Relaxed structures: TaNb2Cr2Mo

Biaxial strain was applied to TaNb2Cr2Mo in the (010) plane. Positive strain is tensile. Indices refer to the conventional cell of the ordered crystal (Cmmm). The atoms and the rest of the lattice relaxed, so that the only stress is the imposed one.

TaNb2Cr2Mo (Cmmm), relaxed in TM (VASP):
{"group": "Cmmm", "cell": {"a": 3.162, "b": 4.532, "c": 12.807}, "sites": [["Cr", "4l", 0, 0.5, 0.3391], ["Mo", "2b", 0, 0.5, 0], ["Nb", "4k", 0, 0, 0.1788], ["Ta", "2d", 0, 0, 0.5]]}

TaNb2Cr2Mo (Cmmm), relaxed in HSE12 (our DFT code):
{"group": "Cmmm", "cell": {"a": 3.157, "b": 4.618, "c": 12.618}, "sites": [["Cr", "4l", 0, 0.5, 0.3383], ["Mo", "2b", 0, 0.5, 0], ["Nb", "4k", 0, 0, 0.1804], ["Ta", "2d", 0, 0, 0.5]]}

TaNb2Cr2Mo (Cmmm), relaxed in LDA (SIESTA):
{"group": "Cmmm", "cell": {"a": 3.121, "b": 4.486, "c": 12.671}, "sites": [["Cr", "4l", 0, 0.5, 0.3397], ["Mo", "2b", 0, 0.5, 0], ["Nb", "4k", 0, 0, 0.1792], ["Ta", "2d", 0, 0, 0.5]]}

TaNb2Cr2Mo (Cmmm), -2.4% biaxial strain in the (010) plane, relaxed in r2SCAN (our DFT code):
{"group": "Cmmm", "cell": {"a": 3.094, "b": 4.67, "c": 12.495}, "sites": [["Cr", "4l", 0, 0.5, 0.3381], ["Mo", "2b", 0, 0.5, 0], ["Nb", "4k", 0, 0, 0.1784], ["Ta", "2d", 0, 0, 0.5]]}

TaNb2Cr2Mo (Cmmm), -2.4% biaxial strain in the (010) plane, relaxed in PBEsol (our DFT code):
{"group": "Cmmm", "cell": {"a": 3.067, "b": 4.626, "c": 12.459}, "sites": [["Cr", "4l", 0, 0.5, 0.338], ["Mo", "2b", 0, 0.5, 0], ["Nb", "4k", 0, 0, 0.1778], ["Ta", "2d", 0, 0, 0.5]]}

TaNb2Cr2Mo (Cmmm), -2.4% biaxial strain in the (010) plane, relaxed in TM (VASP):
{"group": "Cmmm", "cell": {"a": 3.086, "b": 4.638, "c": 12.5}, "sites": [["Cr", "4l", 0, 0.5, 0.3383], ["Mo", "2b", 0, 0.5, 0], ["Nb", "4k", 0, 0, 0.1784], ["Ta", "2d", 0, 0, 0.5]]}

TaNb2Cr2Mo (Cmmm), -2.4% biaxial strain in the (010) plane, relaxed in HSE06 (our DFT code):
{"group": "Cmmm", "cell": {"a": 3.074, "b": 4.692, "c": 12.352}, "sites": [["Cr", "4l", 0, 0.5, 0.3374], ["Mo", "2b", 0, 0.5, 0], ["Nb", "4k", 0, 0, 0.1787], ["Ta", "2d", 0, 0, 0.5]]}

TaNb2Cr2Mo (Cmmm), -2.4% biaxial strain in the (010) plane, relaxed in LDA (SIESTA):
{"group": "Cmmm", "cell": {"a": 3.046, "b": 4.599, "c": 12.368}, "sites": [["Cr", "4l", 0, 0.5, 0.3389], ["Mo", "2b", 0, 0.5, 0], ["Nb", "4k", 0, 0, 0.1788], ["Ta", "2d", 0, 0, 0.5]]}

TaNb2Cr2Mo (Cmmm), -1.2% biaxial strain in the (010) plane, relaxed in r2SCAN (our DFT code):
{"group": "Cmmm", "cell": {"a": 3.132, "b": 4.619, "c": 12.649}, "sites": [["Cr", "4l", 0, 0.5, 0.3385], ["Mo", "2b", 0, 0.5, 0], ["Nb", "4k", 0, 0, 0.1786], ["Ta", "2d", 0, 0, 0.5]]}

TaNb2Cr2Mo (Cmmm), -1.2% biaxial strain in the (010) plane, relaxed in PBEsol (our DFT code):
{"group": "Cmmm", "cell": {"a": 3.105, "b": 4.57, "c": 12.613}, "sites": [["Cr", "4l", 0, 0.5, 0.3384], ["Mo", "2b", 0, 0.5, 0], ["Nb", "4k", 0, 0, 0.178], ["Ta", "2d", 0, 0, 0.5]]}

TaNb2Cr2Mo (Cmmm), -1.2% biaxial strain in the (010) plane, relaxed in TM (VASP):
{"group": "Cmmm", "cell": {"a": 3.124, "b": 4.587, "c": 12.653}, "sites": [["Cr", "4l", 0, 0.5, 0.3386], ["Mo", "2b", 0, 0.5, 0], ["Nb", "4k", 0, 0, 0.1786], ["Ta", "2d", 0, 0, 0.5]]}

TaNb2Cr2Mo (Cmmm), -1.2% biaxial strain in the (010) plane, relaxed in HSE06 (our DFT code):
{"group": "Cmmm", "cell": {"a": 3.112, "b": 4.648, "c": 12.504}, "sites": [["Cr", "4l", 0, 0.5, 0.3378], ["Mo", "2b", 0, 0.5, 0], ["Nb", "4k", 0, 0, 0.1796], ["Ta", "2d", 0, 0, 0.5]]}

TaNb2Cr2Mo (Cmmm), -1.2% biaxial strain in the (010) plane, relaxed in LDA (SIESTA):
{"group": "Cmmm", "cell": {"a": 3.084, "b": 4.543, "c": 12.52}, "sites": [["Cr", "4l", 0, 0.5, 0.3394], ["Mo", "2b", 0, 0.5, 0], ["Nb", "4k", 0, 0, 0.179], ["Ta", "2d", 0, 0, 0.5]]}

TaNb2Cr2Mo (Cmmm), +1.2% biaxial strain in the (010) plane, relaxed in r2SCAN (our DFT code):
{"group": "Cmmm", "cell": {"a": 3.208, "b": 4.503, "c": 12.956}, "sites": [["Cr", "4l", 0, 0.5, 0.3395], ["Mo", "2b", 0, 0.5, 0], ["Nb", "4k", 0, 0, 0.179], ["Ta", "2d", 0, 0, 0.5]]}

TaNb2Cr2Mo (Cmmm), +1.2% biaxial strain in the (010) plane, relaxed in PBEsol (our DFT code):
{"group": "Cmmm", "cell": {"a": 3.18, "b": 4.456, "c": 12.919}, "sites": [["Cr", "4l", 0, 0.5, 0.3391], ["Mo", "2b", 0, 0.5, 0], ["Nb", "4k", 0, 0, 0.1782], ["Ta", "2d", 0, 0, 0.5]]}

TaNb2Cr2Mo (Cmmm), +1.2% biaxial strain in the (010) plane, relaxed in TM (VASP):
{"group": "Cmmm", "cell": {"a": 3.199, "b": 4.477, "c": 12.961}, "sites": [["Cr", "4l", 0, 0.5, 0.3395], ["Mo", "2b", 0, 0.5, 0], ["Nb", "4k", 0, 0, 0.1789], ["Ta", "2d", 0, 0, 0.5]]}

TaNb2Cr2Mo (Cmmm), +1.2% biaxial strain in the (010) plane, relaxed in HSE06 (our DFT code):
{"group": "Cmmm", "cell": {"a": 3.187, "b": 4.559, "c": 12.808}, "sites": [["Cr", "4l", 0, 0.5, 0.3388], ["Mo", "2b", 0, 0.5, 0], ["Nb", "4k", 0, 0, 0.1808], ["Ta", "2d", 0, 0, 0.5]]}

TaNb2Cr2Mo (Cmmm), +1.2% biaxial strain in the (010) plane, relaxed in LDA (SIESTA):
{"group": "Cmmm", "cell": {"a": 3.159, "b": 4.429, "c": 12.824}, "sites": [["Cr", "4l", 0, 0.5, 0.3401], ["Mo", "2b", 0, 0.5, 0], ["Nb", "4k", 0, 0, 0.1793], ["Ta", "2d", 0, 0, 0.5]]}

TaNb2Cr2Mo (Cmmm), +2.4% biaxial strain in the (010) plane, relaxed in r2SCAN (our DFT code):
{"group": "Cmmm", "cell": {"a": 3.246, "b": 4.446, "c": 13.11}, "sites": [["Cr", "4l", 0, 0.5, 0.3399], ["Mo", "2b", 0, 0.5, 0], ["Nb", "4k", 0, 0, 0.1791], ["Ta", "2d", 0, 0, 0.5]]}

TaNb2Cr2Mo (Cmmm), +2.4% biaxial strain in the (010) plane, relaxed in PBEsol (our DFT code):
{"group": "Cmmm", "cell": {"a": 3.218, "b": 4.399, "c": 13.072}, "sites": [["Cr", "4l", 0, 0.5, 0.3394], ["Mo", "2b", 0, 0.5, 0], ["Nb", "4k", 0, 0, 0.1781], ["Ta", "2d", 0, 0, 0.5]]}

TaNb2Cr2Mo (Cmmm), +2.4% biaxial strain in the (010) plane, relaxed in TM (VASP):
{"group": "Cmmm", "cell": {"a": 3.237, "b": 4.422, "c": 13.115}, "sites": [["Cr", "4l", 0, 0.5, 0.3398], ["Mo", "2b", 0, 0.5, 0], ["Nb", "4k", 0, 0, 0.1789], ["Ta", "2d", 0, 0, 0.5]]}

TaNb2Cr2Mo (Cmmm), +2.4% biaxial strain in the (010) plane, relaxed in HSE06 (our DFT code):
{"group": "Cmmm", "cell": {"a": 3.225, "b": 4.499, "c": 12.96}, "sites": [["Cr", "4l", 0, 0.5, 0.3395], ["Mo", "2b", 0, 0.5, 0], ["Nb", "4k", 0, 0, 0.1811], ["Ta", "2d", 0, 0, 0.5]]}

TaNb2Cr2Mo (Cmmm), +2.4% biaxial strain in the (010) plane, relaxed in HSE12 (our DFT code):
{"group": "Cmmm", "cell": {"a": 3.233, "b": 4.532, "c": 12.922}, "sites": [["Cr", "4l", 0, 0.5, 0.3393], ["Mo", "2b", 0, 0.5, 0], ["Nb", "4k", 0, 0, 0.1824], ["Ta", "2d", 0, 0, 0.5]]}

TaNb2Cr2Mo (Cmmm), +2.4% biaxial strain in the (010) plane, relaxed in LDA (SIESTA):
{"group": "Cmmm", "cell": {"a": 3.196, "b": 4.371, "c": 12.976}, "sites": [["Cr", "4l", 0, 0.5, 0.3403], ["Mo", "2b", 0, 0.5, 0], ["Nb", "4k", 0, 0, 0.1792], ["Ta", "2d", 0, 0, 0.5]]}

TaNb2Cr2Mo (Cmmm), +2.4% biaxial strain in the (010) plane, other dimensions held, relaxed in r2SCAN (our DFT code):
{"group": "Cmmm", "cell": {"a": 3.246, "b": 4.56, "c": 13.11}, "sites": [["Cr", "4l", 0, 0.5, 0.3397], ["Mo", "2b", 0, 0.5, 0], ["Nb", "4k", 0, 0, 0.179], ["Ta", "2d", 0, 0, 0.5]]}

TaNb2Cr2Mo (Cmmm), +2.4% biaxial strain in the (010) plane, other dimensions held, relaxed in PBEsol (our DFT code):
{"group": "Cmmm", "cell": {"a": 3.218, "b": 4.513, "c": 13.072}, "sites": [["Cr", "4l", 0, 0.5, 0.3393], ["Mo", "2b", 0, 0.5, 0], ["Nb", "4k", 0, 0, 0.1781], ["Ta", "2d", 0, 0, 0.5]]}

TaNb2Cr2Mo (Cmmm), +2.4% biaxial strain in the (010) plane, other dimensions held, relaxed in TM (VASP):
{"group": "Cmmm", "cell": {"a": 3.237, "b": 4.531, "c": 13.115}, "sites": [["Cr", "4l", 0, 0.5, 0.3397], ["Mo", "2b", 0, 0.5, 0], ["Nb", "4k", 0, 0, 0.179], ["Ta", "2d", 0, 0, 0.5]]}

TaNb2Cr2Mo (Cmmm), +2.4% biaxial strain in the (010) plane, other dimensions held, relaxed in HSE06 (our DFT code):
{"group": "Cmmm", "cell": {"a": 3.225, "b": 4.608, "c": 12.96}, "sites": [["Cr", "4l", 0, 0.5, 0.3389], ["Mo", "2b", 0, 0.5, 0], ["Nb", "4k", 0, 0, 0.1812], ["Ta", "2d", 0, 0, 0.5]]}

TaNb2Cr2Mo (Cmmm), +2.4% biaxial strain in the (010) plane, other dimensions held, relaxed in LDA (SIESTA):
{"group": "Cmmm", "cell": {"a": 3.196, "b": 4.486, "c": 12.976}, "sites": [["Cr", "4l", 0, 0.5, 0.3403], ["Mo", "2b", 0, 0.5, 0], ["Nb", "4k", 0, 0, 0.1793], ["Ta", "2d", 0, 0, 0.5]]}
